Relaxed structures: FeNiB2

Biaxial strain was applied to FeNiB2 in the (001) plane. Positive strain is tensile. Indices refer to the conventional cell of the ordered crystal (Amm2). The atoms and the rest of the lattice relaxed, so that the only stress is the imposed one.

FeNiB2 (Amm2), -0.5% biaxial strain in the (001) plane, spin-polarized, relaxed in PBEsol (VASP):
{"group": "Amm2", "cell": {"a": 2.975, "b": 2.841, "c": 7.3}, "sites": [["B", "2a", 0, 0, 0.5711], ["B", "2b", 0.5, 0, 0.4274], ["Fe", "2a", 0, 0, 0.8584], ["Ni", "2b", 0.5, 0, 0.1432]]}

FeNiB2 (Amm2), +0.5% biaxial strain in the (001) plane, spin-polarized, relaxed in PBEsol (VASP):
{"group": "Amm2", "cell": {"a": 3.005, "b": 2.87, "c": 7.245}, "sites": [["B", "2a", 0, 0, 0.5709], ["B", "2b", 0.5, 0, 0.4277], ["Fe", "2a", 0, 0, 0.8584], ["Ni", "2b", 0.5, 0, 0.143]]}

FeNiB2 (Amm2), +1% biaxial strain in the (001) plane, spin-polarized, relaxed in PBEsol (VASP):
{"group": "Amm2", "cell": {"a": 3.02, "b": 2.884, "c": 7.219}, "sites": [["B", "2a", 0, 0, 0.5708], ["B", "2b", 0.5, 0, 0.4279], ["Fe", "2a", 0, 0, 0.8584], ["Ni", "2b", 0.5, 0, 0.1429]]}

FeNiB2 (Amm2), +1% biaxial strain in the (001) plane, other dimensions held, spin-polarized, relaxed in PBEsol (VASP):
{"group": "Amm2", "cell": {"a": 3.02, "b": 2.884, "c": 7.272}, "sites": [["B", "2a", 0, 0, 0.5707], ["B", "2b", 0.5, 0, 0.428], ["Fe", "2a", 0, 0, 0.8585], ["Ni", "2b", 0.5, 0, 0.1429]]}
